Relaxed structures: PdS

In PdS, one Pd atom in 16 (site 3 of 3) was replaced by Li, Zn or Mo. All runs used one cell of 32 atoms, in which the atoms and the lattice relaxed.

PdS (P42/m), relaxed in r2SCAN0:
{"group": "P4_2/m", "cell": {"a": 6.437, "c": 6.602}, "sites": [["Pd", "2c", 0, 0.5, 0], ["Pd", "2e", 0, 0, 0.25], ["Pd", "4j", 0.2562, 0.5341, 0.5], ["S", "8k", 0.1926, 0.3083, 0.2286]]}

Li substituting for Pd (site 3 of 3) in PdS (P42/m), 1 in 16, relaxed in r2SCAN:
32
Lattice="-6.5143 6.4969 0 -6.4651 -6.4474 0 6.4897 -0.0248 6.6603" pbc="T T T"
Pd -6.479 -3.223 0
Pd -9.515 -1.615 0
Pd -3.022 -1.64 0
Pd -3.466 1.682 0
Li -9.868 1.889 0
Pd -6.519 3.236 0
S -7.737 -1.968 1.521
S -1.248 -2.015 1.524
S -5.252 2.013 1.527
S -5.252 -4.451 1.558
Pd -6.479 0.013 1.721
Pd -0.015 0.007 1.683
S -4.489 -1.246 1.795
S -2.014 1.246 1.789
S -4.507 5.262 1.794
S -8.443 1.251 1.851
Pd -1.641 -3.463 3.35
Pd -4.855 -3.003 3.341
Pd -3.241 0.002 3.316
Pd 3.249 -0.022 3.345
Pd -1.666 3.009 3.311
Pd -4.879 3.469 3.319
S -1.953 1.226 4.809
S -1.989 -5.227 4.872
S 2.001 -1.271 4.865
S -4.482 -1.21 4.867
Pd 0.01 -0.012 4.94
Pd -6.505 0.032 4.977
S -1.247 -1.992 5.139
S -5.277 2.021 5.102
S 1.237 1.988 5.134
S -1.273 4.457 5.136

Li substituting for Pd (site 3 of 3) in PdS (P42/m), 1 in 16, relaxed in PBEsol:
32
Lattice="-6.4307 6.4448 0 -6.3761 -6.3898 0 6.4034 -0.0275 6.5973" pbc="T T T"
Pd -6.384 -3.201 0
Pd -9.406 -1.617 0
Pd -2.998 -1.607 0
Pd -3.403 1.67 0
Li -9.689 2.004 0
Pd -6.441 3.207 0
S -5.161 -4.426 1.535
S -1.239 -1.99 1.506
S -7.637 -1.95 1.501
S -5.181 1.987 1.507
Pd -6.397 0.012 1.709
Pd -0.012 0.001 1.671
S -4.439 -1.243 1.787
S -1.98 1.242 1.783
S -8.334 1.252 1.832
S -4.458 5.2 1.782
Pd -1.62 -3.417 3.315
Pd -4.791 -2.996 3.309
Pd -3.202 -0.001 3.288
Pd -1.647 3 3.282
Pd -4.819 3.421 3.288
Pd -3.229 6.416 3.309
S -1.953 -5.175 4.815
S 1.964 -1.27 4.811
S -4.431 -1.218 4.816
S -1.931 1.224 4.765
Pd -6.415 0.029 4.926
Pd 0.007 -0.016 4.888
S -1.234 -1.977 5.097
S -5.188 1.991 5.062
S 1.223 1.96 5.09
S -1.266 4.428 5.091

Zn substituting for Pd (site 3 of 3) in PdS (P42/m), 1 in 16, relaxed in r2SCAN:
32
Lattice="-6.5176 6.4518 0 -6.4978 -6.432 0 6.5077 -0.0099 6.6648" pbc="T T T"
Pd -6.511 -3.222 0
Pd -3.038 -1.679 0
Pd -9.55 -1.621 0
Pd -3.469 1.667 0
Zn -9.911 1.775 0
Pd -6.518 3.218 0
S -5.268 -4.432 1.546
S -7.765 -1.976 1.518
S -1.254 -2.004 1.528
S -5.255 1.992 1.521
Pd -6.492 -0.002 1.687
Pd -0.016 0.005 1.669
S -4.5 -1.248 1.806
S -8.473 1.238 1.839
S -2.019 1.236 1.796
S -4.513 5.228 1.797
Pd -4.854 -2.999 3.35
Pd -3.26 0.001 3.323
Pd 3.247 -0.009 3.342
Pd -1.671 3.006 3.313
Pd -4.864 3.443 3.315
Pd -1.662 -3.436 3.352
S -1.966 1.228 4.826
S -2.01 -5.205 4.869
S 2.008 -1.258 4.859
S -4.503 -1.214 4.868
Pd -6.524 0.015 4.996
Pd 0.016 -0.012 4.978
S -1.257 -1.985 5.147
S -5.278 2.01 5.119
S 1.253 1.983 5.144
S -1.264 4.438 5.137

Zn substituting for Pd (site 3 of 3) in PdS (P42/m), 1 in 16, relaxed in PBEsol:
32
Lattice="-6.4478 6.3787 0 -6.4292 -6.3601 0 6.4385 -0.0093 6.6098" pbc="T T T"
Pd -6.443 -3.189 0
Pd -3.022 -1.664 0
Pd -9.467 -1.612 0
Pd -3.414 1.652 0
Zn -9.773 1.811 0
Pd -6.451 3.177 0
S -5.204 -4.39 1.53
S -1.249 -1.978 1.511
S -7.691 -1.949 1.498
S -5.191 1.961 1.503
Pd -6.423 -0.004 1.674
Pd -0.016 0.003 1.653
S -4.46 -1.245 1.796
S -8.376 1.231 1.834
S -1.992 1.229 1.787
S -4.471 5.158 1.786
Pd -1.645 -3.381 3.326
Pd -4.803 -2.983 3.323
Pd -3.228 -0.001 3.296
Pd 3.21 -0.01 3.314
Pd -1.655 2.988 3.284
Pd -4.812 3.387 3.286
S -1.983 -5.141 4.823
S 1.979 -1.255 4.814
S -4.462 -1.212 4.824
S -1.937 1.222 4.776
Pd 0.016 -0.014 4.936
Pd -6.454 0.012 4.956
S -1.253 -1.958 5.111
S -5.213 1.979 5.08
S 1.247 1.952 5.107
S -1.258 4.392 5.098

Zn substituting for Pd (site 3 of 3) in PdS (P42/m), 1 in 16, relaxed in HSE06:
32
Lattice="-6.5025 6.4311 0 -6.4829 -6.4114 0 6.4927 -0.0098 6.6511" pbc="T T T"
Pd -6.501 -3.205 0
Pd -3.021 -1.666 0
Pd -9.521 -1.596 0
Zn -9.899 1.694 0
Pd -3.47 1.654 0
Pd -6.503 3.207 0
S -5.27 -4.413 1.544
S -7.748 -1.964 1.508
S -1.251 -1.999 1.518
S -5.243 1.989 1.512
Pd -6.472 -0.001 1.684
Pd -0.02 0.007 1.667
S -4.485 -1.245 1.804
S -2.016 1.234 1.793
S -4.501 5.219 1.8
S -8.444 1.23 1.853
Pd -1.651 -3.431 3.348
Pd -4.847 -2.98 3.344
Pd -3.249 0.002 3.311
Pd 3.243 -0.008 3.34
Pd -1.661 2.99 3.303
Pd -4.857 3.441 3.307
S 2.007 -1.255 4.847
S -1.952 1.22 4.798
S -2.006 -5.188 4.858
S -4.491 -1.202 4.851
Pd -6.512 0.017 4.984
Pd 0.02 -0.011 4.967
S -1.255 -1.973 5.143
S -5.28 2.008 5.107
S 1.249 1.979 5.139
S -1.261 4.422 5.133

Zn substituting for Pd (site 3 of 3) in PdS (P42/m), 1 in 16, relaxed in r2SCAN0:
32
Lattice="-6.4843 6.418 0 -6.4648 -6.3984 0 6.4746 -0.0098 6.633" pbc="T T T"
Pd -6.481 -3.199 0
Pd -3.007 -1.663 0
Pd -9.489 -1.597 0
Zn -9.88 1.695 0
Pd -3.465 1.651 0
Pd -6.484 3.201 0
S -5.254 -4.403 1.543
S -7.724 -1.963 1.509
S -1.246 -1.996 1.517
S -5.23 1.986 1.512
Pd -6.456 0 1.678
Pd -0.019 0.007 1.662
S -4.471 -1.24 1.795
S -8.425 1.227 1.839
S -2.012 1.23 1.785
S -4.487 5.209 1.79
Pd -1.648 -3.429 3.337
Pd -4.832 -2.969 3.335
Pd -3.24 0.002 3.304
Pd 3.234 -0.008 3.329
Pd -1.658 2.979 3.296
Pd -4.842 3.439 3.298
S -2.002 -5.178 4.847
S 2.004 -1.25 4.838
S -4.477 -1.199 4.843
S -1.951 1.217 4.794
Pd -6.494 0.017 4.971
Pd 0.019 -0.01 4.955
S -1.25 -1.972 5.124
S -5.264 2.005 5.09
S 1.245 1.976 5.121
S -1.256 4.412 5.116

Mo substituting for Pd (site 3 of 3) in PdS (P42/m), 1 in 16, spin-polarized, relaxed in r2SCAN:
32
Lattice="-6.5178 6.4444 0 -6.5202 -6.4468 0 6.519 0.0012 6.6938" pbc="T T T"
Pd -6.529 -3.223 0
Pd -3.05 -1.72 0
Pd -9.563 -1.595 0
Pd -3.476 1.654 0
Mo -9.941 1.753 0
Pd -6.528 3.201 0
S -7.779 -1.975 1.518
S -1.259 -2.012 1.535
S -5.256 1.986 1.523
S -5.312 -4.449 1.578
Pd -6.492 -0.01 1.692
Pd -0.023 -0.007 1.668
S -4.505 -1.265 1.814
S -2.024 1.233 1.79
S -4.507 5.227 1.81
S -8.476 1.227 1.882
Pd -3.259 -0.008 3.321
Pd -1.671 3.012 3.312
Pd -4.861 3.437 3.319
Pd -1.673 -3.434 3.382
Pd -4.862 -3.008 3.374
Pd 3.26 -0.007 3.373
S -1.957 1.228 4.812
S -2.025 -5.213 4.904
S 2.014 -1.263 4.88
S -4.508 -1.219 4.883
Pd -6.542 -0.008 5.026
Pd 0.027 -0.009 5.002
S -5.311 1.996 5.116
S -1.26 -1.973 5.176
S 1.263 1.988 5.17
S -1.258 4.433 5.159

Mo substituting for Pd (site 3 of 3) in PdS (P42/m), 1 in 16, spin-polarized, relaxed in PBEsol (doubtful):
32
Lattice="-6.3761 6.4669 0 -6.3801 -6.4709 0 6.3781 0.002 6.5517" pbc="T T T"
Pd -6.281 -3.273 0
Pd -9.357 -1.765 0
Pd -3.004 -1.584 0
Pd -3.415 1.627 0
Mo -9.62 2.302 0
Pd -6.426 3.232 0
S -5.067 -4.523 1.498
S -7.593 -2.055 1.499
S -1.234 -1.959 1.518
S -5.181 1.962 1.495
Pd -6.413 -0.026 1.599
Pd 0.016 0.001 1.574
S -8.392 1.226 1.684
S -4.42 5.174 1.746
S -4.444 -1.247 1.815
S -1.973 1.239 1.785
Pd -9.574 -0.02 3.239
Pd -1.69 -3.463 3.252
Pd -4.71 -3.072 3.29
Pd -3.196 -0.018 3.313
Pd -1.688 3.006 3.3
Pd -4.708 3.397 3.262
S 1.935 -1.245 4.737
S -1.975 -5.23 4.767
S -4.422 -1.295 4.806
S -2.014 1.228 4.868
Pd -6.362 -0.001 4.978
Pd -0.035 -0.024 4.953
S -1.232 4.51 5.033
S -1.215 -2.053 5.053
S -5.065 1.946 5.053
S 1.197 1.964 5.057

Mo substituting for Pd (site 3 of 3) in PdS (P42/m), 1 in 16, spin-polarized, relaxed in HSE06:
32
Lattice="-6.5042 6.4436 0 -6.4949 -6.4341 0 6.4996 -0.0047 6.6665" pbc="T T T"
Pd -6.515 -3.207 0
Pd -3.031 -1.68 0
Pd -9.524 -1.597 0
Mo -9.934 1.69 0
Pd -3.47 1.652 0
Pd -6.511 3.206 0
S -7.752 -1.961 1.508
S -1.254 -2.009 1.518
S -5.244 1.994 1.511
S -5.313 -4.435 1.57
Pd -6.469 -0.002 1.694
Pd -0.025 -0.006 1.67
S -4.487 -1.252 1.811
S -2.018 1.231 1.793
S -4.496 5.225 1.811
S -8.436 1.229 1.888
Pd -3.246 -0.003 3.31
Pd -1.657 3.004 3.299
Pd -4.862 3.446 3.309
Pd -1.652 -3.435 3.367
Pd -4.857 -2.993 3.358
Pd 3.254 -0.008 3.356
S -1.936 1.225 4.778
S -2.013 -5.208 4.873
S 2.012 -1.257 4.856
S -4.492 -1.214 4.856
Pd -6.525 -0.001 4.997
Pd 0.031 -0.007 4.972
S -5.317 2.004 5.096
S -1.259 4.43 5.148
S -1.252 -1.966 5.158
S 1.256 1.989 5.155

Mo substituting for Pd (site 3 of 3) in PdS (P42/m), 1 in 16, spin-polarized, relaxed in r2SCAN0:
32
Lattice="-6.4946 6.4325 0 -6.4832 -6.4209 0 6.4889 -0.0058 6.654" pbc="T T T"
Pd -6.509 -3.2 0
Pd -3.018 -1.668 0
Pd -9.504 -1.6 0
Mo -9.926 1.681 0
Pd -3.469 1.652 0
Pd -6.499 3.203 0
S -7.738 -1.957 1.509
S -1.249 -2.006 1.519
S -5.236 1.994 1.512
S -5.313 -4.422 1.576
Pd -6.456 -0.001 1.693
Pd -0.027 -0.006 1.67
S -4.477 -1.248 1.802
S -2.017 1.228 1.785
S -4.488 5.217 1.804
S -8.417 1.225 1.889
Pd -3.239 -0.003 3.302
Pd -1.655 2.994 3.291
Pd -4.853 3.445 3.302
Pd -1.649 -3.433 3.363
Pd -4.848 -2.981 3.352
Pd 3.25 -0.009 3.352
S -4.482 -1.21 4.85
S -1.928 1.219 4.765
S -2.011 -5.199 4.869
S 2.012 -1.254 4.852
Pd -6.515 0 4.984
Pd 0.033 -0.007 4.961
S -1.25 -1.963 5.145
S -5.319 2.005 5.078
S 1.253 1.988 5.142
S -1.255 4.421 5.135
